Relaxed structures: CaV4O8

One point defect at a time was put into CaV4O8: O vacancy (site 7 of 8); V vacancy (site 2 of 4); O interstitial. The perfect cell has 26 atoms. Its lattice was held, and the atoms relaxed.

CaV4O8 (P1), spin-polarized, relaxed in r2SCAN:
26
Lattice="0 -6.0783 0 6.46 -1.5196 -0.1877 0.3564 1.5196 7.0507" pbc="T T T"
V 2.678 -4.559 0.32
V 2.678 -1.52 0.32
O 1.731 -6.078 1.166
O 1.731 -3.039 1.166
O 6.119 -6.078 1.483
O 6.119 -3.039 1.483
O 3.904 -4.559 1.774
O 3.904 -1.52 1.774
V 0.721 -3.04 2.705
V 0.721 0 2.705
V 4.605 -6.079 2.764
V 4.605 -3.039 2.764
O 5.656 -4.559 3.542
O 5.656 -1.52 3.542
O 1.451 -4.559 3.575
O 1.451 -1.52 3.575
O 3.538 -3.039 4.189
O 3.538 0 4.189
V 2.648 -4.559 5.096
V 2.648 -1.519 5.096
O 1.584 -3.039 6.009
O 1.584 0 6.009
O 4.088 -4.559 6.491
O 4.088 -1.52 6.491
Ca 6.243 -3.039 6.754
Ca 6.243 0 6.754

CaV4O8 (started in P1), spin-polarized, relaxed in PBEsol (doubtful: it relaxed to a cell whose proportions differ from the given one's by over 8%):
{"group": "Cm", "cell": {"a": 13.041, "b": 2.91, "c": 9.65, "beta": 132.12}, "sites": [["Ca", "2a", 0.4712, 0.5, 0.0239], ["O", "2a", 0.0456, 0, 0.832], ["O", "2a", 0.1538, 0.5, 0.7263], ["O", "2a", 0.1591, 0.5, 0.4691], ["O", "2a", 0.1712, 0.5, 0.144], ["O", "2a", 0.3205, 0, 0.0607], ["O", "2a", 0.3455, 0, 0.4918], ["O", "2a", 0.3501, 0, 0.7707], ["O", "2a", 0.4489, 0.5, 0.3851], ["V", "2a", 0.1367, 0, 0.5792], ["V", "2a", 0.1775, 0.5, 0.9381], ["V", "2a", 0.3197, 0, 0.2734], ["V", "2a", 0.3559, 0.5, 0.625]]}

A neutral O vacancy (site 7 of 8) in CaV4O8 (P1), 26-atom cell, spin-polarized, relaxed in PBEsol (doubtful):
25
Lattice="0 -5.8196 0 6.5142 -1.4549 -0.281 0.2605 1.4549 7.1529" pbc="T T T"
V 2.682 -4.449 0.252
V 2.709 -1.396 0.398
O 1.689 -2.904 1.145
O 5.983 -2.885 1.191
O 1.748 -5.739 1.274
O 6.182 -5.759 1.658
O 3.872 -4.38 1.823
O 3.864 -1.414 1.927
V 0.468 -0.25 2.534
V 0.524 -2.581 2.645
V 4.594 -5.765 2.761
V 4.814 -2.981 2.79
O 1.483 -1.367 3.613
O 5.727 -1.433 3.671
O 5.782 -4.389 3.775
O 3.441 -3.023 4.212
O 3.623 0.048 4.375
V 2.62 -1.521 5.179
V 2.777 -4.242 5.409
Ca 5.696 -0.125 5.542
O 1.443 -2.969 6.04
O 1.633 0.062 6.017
O 4.225 -4.361 6.637
O 3.972 -1.47 6.602
Ca 6.382 -3.089 6.823

A neutral V vacancy (site 2 of 4) in CaV4O8 (P1), 26-atom cell, spin-polarized, relaxed in r2SCAN (doubtful: the cells may differ in a second way, such as a distortion that only some of them made, so their differences needn't come from the stated change):
25
Lattice="0 -6.0783 0 6.46 -1.5196 -0.1877 0.3564 1.5196 7.0507" pbc="T T T"
Ca 6.071 -1.536 0.067
V 2.789 -4.435 0.422
V 2.626 -1.291 0.515
O 1.761 -6.145 1.217
O 1.94 -2.924 1.263
O 6.122 -5.862 1.465
O 6.067 -3.195 1.586
O 4.069 -1.492 1.743
O 3.822 -4.645 1.897
V 0.577 -3.137 2.543
V 4.599 -3.086 2.606
V 4.914 -6.221 2.986
O 5.594 -4.613 3.696
O 1.478 -4.346 3.663
O 5.634 -1.459 3.738
O 1.321 -1.724 3.842
O 3.64 -3.012 4.233
O 3.463 -0.037 4.181
V 2.569 -4.585 4.921
V 2.552 -1.508 4.942
Ca 5.709 -3.071 5.436
O 1.735 0.025 6.017
O 1.782 -3.086 6.126
O 4.02 -4.543 6.478
O 4.029 -1.57 6.474

A neutral V vacancy (site 2 of 4) in CaV4O8 (P1), 26-atom cell, spin-polarized, relaxed in PBEsol (doubtful: it relaxed to a cell whose proportions differ from the given one's by over 8%):
25
Lattice="0 -5.8196 0 6.5142 -1.4549 -0.281 0.2605 1.4549 7.1529" pbc="T T T"
Ca 6.251 -1.375 -0.065
V 2.792 -1.433 0.392
V 2.74 -4.489 0.515
O 1.744 -5.832 1.112
O 1.81 -2.9 1.165
O 6.049 -3.008 1.401
O 6.041 -5.668 1.535
O 3.946 -1.402 1.848
O 3.824 -4.332 1.913
V 0.578 -2.818 2.543
V 4.734 -2.93 2.701
V 4.91 -6.008 2.949
O 1.441 -4.203 3.615
O 5.662 -4.37 3.668
O 1.431 -1.626 3.679
O 5.671 -1.484 3.809
O 3.523 0.02 4.232
O 3.588 -2.911 4.321
V 2.463 -4.388 4.888
V 2.49 -1.421 5.007
Ca 5.518 -2.9 5.577
O 1.66 0.052 6.026
O 1.691 -2.943 6.054
O 3.996 -4.35 6.597
O 3.892 -1.482 6.58

A neutral O interstitial in CaV4O8 (P1), 26-atom cell, spin-polarized, relaxed in r2SCAN (doubtful: the cells may differ in a second way, such as a distortion that only some of them made, so their differences needn't come from the stated change):
27
Lattice="0 -6.0783 0 6.46 -1.5196 -0.1877 0.3564 1.5196 7.0507" pbc="T T T"
Ca 5.487 -7.229 0.286
V 2.551 -1.545 0.333
V 2.705 -4.601 0.374
O 1.563 -6.052 0.965
O 1.549 -3.124 0.952
O 6.138 -3.057 1.499
O 3.774 -4.448 1.708
O 3.732 -1.787 1.657
O 6.029 -6.02 2.011
V 0.738 -3.007 2.522
V 4.599 -3.084 2.598
V 0.828 -0.018 2.655
O 1.56 -4.52 3.495
O 5.738 -1.755 3.544
O 1.62 -1.542 3.467
O 5.825 -4.306 3.769
V 5.363 -6.027 3.865
O 3.678 -0.013 4.096
O 3.71 -3.098 4.249
V 2.713 -1.624 4.94
V 2.638 -4.555 4.962
O 6.064 -0.257 5.342
Ca 6.014 -2.629 5.584
O 1.774 -3.007 5.827
O 1.821 -0.108 5.801
O 3.937 -1.573 6.417
O 3.937 -4.59 6.497

A neutral O interstitial in CaV4O8 (P1), 26-atom cell, spin-polarized, relaxed in PBEsol (doubtful: the cells may differ in a second way, such as a distortion that only some of them made, so their differences needn't come from the stated change):
27
Lattice="0 -5.8196 0 6.5142 -1.4549 -0.281 0.2605 1.4549 7.1529" pbc="T T T"
Ca 5.44 -1.145 0.207
V 2.711 -4.364 0.298
V 2.571 -1.51 0.284
O 1.597 -5.815 0.98
O 1.55 -2.978 0.979
O 6.116 -2.936 1.4
O 3.762 -4.276 1.718
O 3.743 -1.674 1.677
O 6.043 -5.781 1.938
V 0.662 -2.841 2.548
V 4.574 -2.979 2.578
V 0.797 -0.032 2.642
O 1.528 -4.346 3.502
O 5.8 -1.715 3.518
O 1.625 -1.499 3.474
O 5.856 -4.102 3.716
V 5.322 -5.801 3.843
O 3.687 -2.966 4.214
O 3.63 0.015 4.181
V 2.564 -4.303 5.04
V 2.706 -1.559 4.989
O 6.031 -0.214 5.349
Ca 6.104 -2.557 5.543
O 1.737 -0.093 5.827
O 1.633 -2.851 5.91
O 3.944 -1.503 6.511
O 3.866 -4.376 6.562
